Trigonal Au4NF from first principles

This crystal was built from Ag4NF (R-3m; itself made from Na2O by substitution) by replacing Ag by Au.

Method
We optimised the atoms and lattice with plane-wave r2SCAN in VASP, keeping the symmetry. For comparison we relaxed it with PBEsol (Quantum ESPRESSO) and the machine-learned potential PET-MAD-S 1.6.

Computing times, on virtual CPUs of a shared server
Method | k-points | One run
r2SCAN (VASP) | 9×9×9 | not given
PBEsol (Quantum ESPRESSO) | 9×9×9 | 2.4 min on 6 CPUs
LAK (VASP) | 9×9×9 | not given
PET-MAD-S 1.6 | n/a | under 1 s on 1 CPU
One run is the wall time to compute the 6-atom cell from scratch, at fixed geometry with those k-points, plus any analysis of its bands, orbitals and charges, which differs between methods.

The cell's proportions changed by 55% as it relaxed. A machine-learned potential finds that this structure, once disturbed, distorts and gains at least 235 meV per atom. The density of states is a broadened average over interpolated bands, and can be 20% or more from the value at the Fermi level itself.

Structure
data_Au4NF
_symmetry_space_group_name_H-M 'R-3m'
_symmetry_Int_Tables_number 166
_cell_length_a 4.786
_cell_length_b 4.786
_cell_length_c 14.006
_cell_angle_alpha 90
_cell_angle_beta 90
_cell_angle_gamma 120
loop_
_atom_site_label
_atom_site_fract_x
_atom_site_fract_y
_atom_site_fract_z
N1 0 0 0.5
F1 0 0 0
Au1 0 0 0.3532
Au2 0 0 0.1659

Properties
Property | r2SCAN | PBEsol | PET-MAD-S 1.6
Formation energy (eV/atom) | 0.487 | 0.544 | 0.518
Volume per atom (Å³) | 15.43 | 14.95 | 15.47
Density of states at E_F (states/eV per atom) | 0.50 | 0.51 | n/a

It has no band gap in r2SCAN, and the states at the Fermi level are mainly Au d and N p.

Stability
At 0 K, PET-MAD-S 1.6 finds it unstable against strain. In r2SCAN it is unstable against its elements.